Relaxed structures: MgZnSn2O6

One point defect at a time was put into MgZnSn2O6: O vacancy (site 1 of 2); Sn vacancy (site 1 of 2); Zn interstitial. The perfect cell has 40 atoms. Its lattice was held, and the atoms relaxed.

A neutral O vacancy (site 1 of 2) in MgZnSn2O6 (R3), 40-atom cell, relaxed in PBEsol:
39
Lattice="0 6.1079 -4.6977 5.2896 3.0539 4.6977 5.2896 -3.0539 -4.6977" pbc="T T T"
Sn 5.256 3.035 -7.268
O 6.123 1.654 -5.925
O 3.725 3.053 -5.857
O 6.111 4.445 -5.936
Mg 5.294 0.003 -5.051
Mg 2.665 4.585 -5.033
Mg 7.936 4.598 -4.976
Zn 5.291 3.031 -4.274
O 6.885 0.047 -3.554
O 4.453 1.326 -3.551
O 7.167 3.18 -3.58
O 7.111 6.025 -3.63
O 4.558 -1.4 -3.539
O 1.869 3.181 -3.546
O 4.258 4.616 -3.494
O 9.434 4.634 -3.456
O 1.815 5.913 -3.515
Sn 2.652 1.524 -2.606
Sn 7.942 1.551 -2.639
Sn 5.349 6.132 -2.634
Sn 5.307 -0.013 -2.099
Sn 2.668 4.597 -2.072
Sn 7.745 4.604 -1.909
O 8.743 0.139 -1.255
O 6.312 1.552 -1.278
O 3.468 0.149 -1.22
O 1.064 1.51 -1.211
O 3.453 2.922 -1.238
O 8.745 2.883 -1.233
O 3.809 6.044 -1.174
O 6.091 7.496 -1.202
Mg 5.226 2.916 -0.271
Zn 7.979 1.566 0.379
Zn 2.6 1.504 0.455
Zn 5.224 6.2 0.568
O 6.853 3.11 1.137
O 4.498 4.399 1.125
O 4.505 1.653 1.187
Sn 5.293 3.063 2.632

A neutral Zn interstitial in MgZnSn2O6 (R3), 40-atom cell, relaxed in PBEsol (doubtful: the result may have an error that comes from the set-up or the analysis):
{"group": "R3", "cell": {"a": 10.579, "c": 14.093}, "sites": [["Mg", "3a", 0, 0, 0.3276], ["Mg", "9b", 0.0065, 0.503, 0.3623], ["O", "9b", 0.0065, 0.8552, 0.7669], ["O", "9b", 0.0094, 0.6905, 0.5869], ["O", "9b", 0.0117, 0.1757, 0.5877], ["O", "9b", 0.0122, 0.3395, 0.0904], ["O", "9b", 0.0254, 0.8094, 0.0807], ["O", "9b", 0.1577, 0.0072, 0.2451], ["O", "9b", 0.1622, 0.154, 0.425], ["O", "9b", 0.1685, 0.4764, 0.5928], ["Sn", "3a", 0, 0, 0.1133], ["Sn", "3a", 0, 0, 0.8738], ["Sn", "9b", 0.0047, 0.4972, 0.8529], ["Sn", "9b", 0.1625, 0.8279, 0.4851], ["Zn", "3a", 0, 0, 0.5063], ["Zn", "3a", 0, 0, 0.6742], ["Zn", "9b", 0.1634, 0.8285, 0.9709]]}
